Relaxed structures: AgAlSiO4

In AgAlSiO4, one Si atom in 5 was replaced by B or Ga. All runs used one cell of 35 atoms, in which the atoms and the lattice relaxed.

B substituting for Si in AgAlSiO4 (I-4), 1 in 5, spin-polarized, relaxed in r2SCAN (VASP):
{"group": "I-4", "cell": {"a": 11.029, "c": 7.51}, "sites": [["Ag", "2b", 0, 0, 0.5], ["Ag", "8g", 0.0959, 0.6954, 0.9669], ["Al", "2a", 0, 0, 0], ["Al", "8g", 0.0965, 0.6942, 0.5116], ["B", "2d", 0, 0.5, 0.75], ["O", "8g", 0.0054, 0.8675, 0.1291], ["O", "8g", 0.0331, 0.3, 0.3774], ["O", "8g", 0.0624, 0.4076, 0.8592], ["O", "8g", 0.1013, 0.8285, 0.6376], ["O", "8g", 0.1925, 0.2702, 0.1159], ["Si", "8g", 0.097, 0.202, 0.2473]]}

B substituting for Si in AgAlSiO4 (I-4), 1 in 5, spin-polarized, relaxed in PBEsol (VASP):
{"group": "I-4", "cell": {"a": 10.97, "c": 7.524}, "sites": [["Ag", "2d", 0, 0.5, 0.75], ["Ag", "8g", 0.0969, 0.1967, 0.216], ["Al", "2c", 0, 0.5, 0.25], ["Al", "8g", 0.0962, 0.1936, 0.7625], ["B", "2a", 0, 0, 0], ["O", "8g", 0.0085, 0.366, 0.379], ["O", "8g", 0.0346, 0.8032, 0.6275], ["O", "8g", 0.06, 0.905, 0.1088], ["O", "8g", 0.0986, 0.3304, 0.8867], ["O", "8g", 0.1949, 0.769, 0.3655], ["Si", "8g", 0.0967, 0.7021, 0.4974]]}

Ga substituting for Si in AgAlSiO4 (I-4), 1 in 5, spin-polarized, relaxed in r2SCAN (VASP):
{"group": "I-4", "cell": {"a": 11.144, "c": 7.653}, "sites": [["Ag", "2b", 0, 0, 0.5], ["Ag", "8g", 0.0978, 0.6997, 0.9789], ["Al", "2a", 0, 0, 0], ["Al", "8g", 0.1044, 0.7011, 0.491], ["Ga", "2d", 0, 0.5, 0.75], ["O", "8g", 0.0064, 0.1301, 0.1285], ["O", "8g", 0.0292, 0.2997, 0.3693], ["O", "8g", 0.0719, 0.384, 0.8833], ["O", "8g", 0.1036, 0.8337, 0.6161], ["O", "8g", 0.2048, 0.2657, 0.1401], ["Si", "8g", 0.1006, 0.1998, 0.2551]]}

Ga substituting for Si in AgAlSiO4 (I-4), 1 in 5, spin-polarized, relaxed in PBEsol (VASP):
{"group": "I-4", "cell": {"a": 11.077, "c": 7.681}, "sites": [["Ag", "2b", 0, 0, 0.5], ["Ag", "8g", 0.0985, 0.7002, 0.9768], ["Al", "2a", 0, 0, 0], ["Al", "8g", 0.1038, 0.7006, 0.4919], ["Ga", "2d", 0, 0.5, 0.75], ["O", "8g", 0.0027, 0.1317, 0.1286], ["O", "8g", 0.0313, 0.3023, 0.3703], ["O", "8g", 0.07, 0.382, 0.8831], ["O", "8g", 0.1005, 0.8347, 0.6173], ["O", "8g", 0.2067, 0.2645, 0.1387], ["Si", "8g", 0.1003, 0.1997, 0.2547]]}
